Relaxed structures: CeNi2GaAs

In CeNi2GaAs, a fraction x of the As atoms was replaced by P. Every composition used one cell of 10 atoms with 2 of these sites, and the atoms and the lattice relaxed.

CeNi2GaAs (Fmm2), relaxed in PBEsol:
{"group": "Fmm2", "cell": {"a": 5.748, "b": 5.752, "c": 9.702}, "sites": [["As", "4a", 0, 0, 0.6299], ["Ce", "4a", 0, 0, 0.0025], ["Ga", "4a", 0, 0, 0.3702], ["Ni", "8b", 0.25, 0.25, 0.2487]]}

CeNi2GaP (Fmm2), relaxed in PBEsol:
{"group": "Fmm2", "cell": {"a": 5.627, "b": 5.632, "c": 9.559}, "sites": [["Ce", "4a", 0, 0, 0.0069], ["Ga", "4a", 0, 0, 0.3761], ["Ni", "8b", 0.25, 0.25, 0.2419], ["P", "4a", 0, 0, 0.6332]]}
